Relaxed structures: InGa2Al3P6

In InGa2Al3P6, a fraction x of the P atoms was replaced by As. Every composition used one cell of 12 atoms with 6 of these sites, and the atoms and the lattice relaxed.

InGa2Al3As5P (Cm), relaxed in PBEsol:
{"group": "Cm", "cell": {"a": 6.986, "b": 12.094, "c": 6.966, "beta": 109.43}, "sites": [["Al", "2a", 0.3348, 0, 0.0081], ["Al", "4b", 0.3323, 0.3303, 0.9981], ["As", "2a", 0.463, 0.5, 0.8945], ["As", "4b", 0.4579, 0.1643, 0.8732], ["As", "4b", 0.4654, 0.3235, 0.3707], ["Ga", "4b", 0.3363, 0.1613, 0.498], ["In", "2a", 0.3268, 0.5, 0.4975], ["P", "2a", 0.4416, 0, 0.3697]]}

InGa2Al3As6 (Cm), relaxed in PBEsol:
{"group": "Cm", "cell": {"a": 7.026, "b": 12.173, "c": 7.017, "beta": 109.47}, "sites": [["Al", "2a", 0.3322, 0, 0.9988], ["Al", "4b", 0.3326, 0.3306, 0.9991], ["As", "2a", 0.4413, 0, 0.3692], ["As", "2a", 0.4625, 0.5, 0.8948], ["As", "4b", 0.4582, 0.1656, 0.8734], ["As", "4b", 0.4651, 0.3241, 0.3704], ["Ga", "4b", 0.334, 0.166, 0.5004], ["In", "2a", 0.3341, 0.5, 0.5005]]}
